Relaxed structures: NaNbSe2

Biaxial strain was applied to NaNbSe2 in the (0001) plane. Positive strain is tensile. The atoms and the rest of the lattice relaxed, so that the only stress is the imposed one.

NaNbSe2 (P63/mmc), -2.4% biaxial strain in the (0001) plane, relaxed in PBEsol (VASP):
{"group": "P6_3/mmc", "cell": {"a": 3.432, "c": 15.135}, "sites": [["Na", "2a", 0, 0, 0], ["Nb", "2d", "1/3", "2/3", 0.75], ["Se", "4f", "1/3", "2/3", 0.1401]]}

NaNbSe2 (P63/mmc), -1.2% biaxial strain in the (0001) plane, relaxed in PBEsol (VASP):
{"group": "P6_3/mmc", "cell": {"a": 3.474, "c": 15.009}, "sites": [["Na", "2a", 0, 0, 0], ["Nb", "2d", "1/3", "2/3", 0.75], ["Se", "4f", "1/3", "2/3", 0.1401]]}

NaNbSe2 (P63/mmc), +1.2% biaxial strain in the (0001) plane, relaxed in PBEsol (VASP):
{"group": "P6_3/mmc", "cell": {"a": 3.559, "c": 14.765}, "sites": [["Na", "2a", 0, 0, 0], ["Nb", "2d", "1/3", "2/3", 0.75], ["Se", "4f", "1/3", "2/3", 0.1402]]}

NaNbSe2 (P63/mmc), +2.4% biaxial strain in the (0001) plane, relaxed in PBEsol (VASP):
{"group": "P6_3/mmc", "cell": {"a": 3.601, "c": 14.649}, "sites": [["Na", "2a", 0, 0, 0], ["Nb", "2d", "1/3", "2/3", 0.75], ["Se", "4f", "1/3", "2/3", 0.1402]]}

NaNbSe2 (P63/mmc), +2.4% biaxial strain in the (0001) plane, other dimensions held, relaxed in PBEsol (VASP):
{"group": "P6_3/mmc", "cell": {"a": 3.601, "c": 14.885}, "sites": [["Na", "2a", 0, 0, 0], ["Nb", "2d", "1/3", "2/3", 0.75], ["Se", "4f", "1/3", "2/3", 0.1415]]}
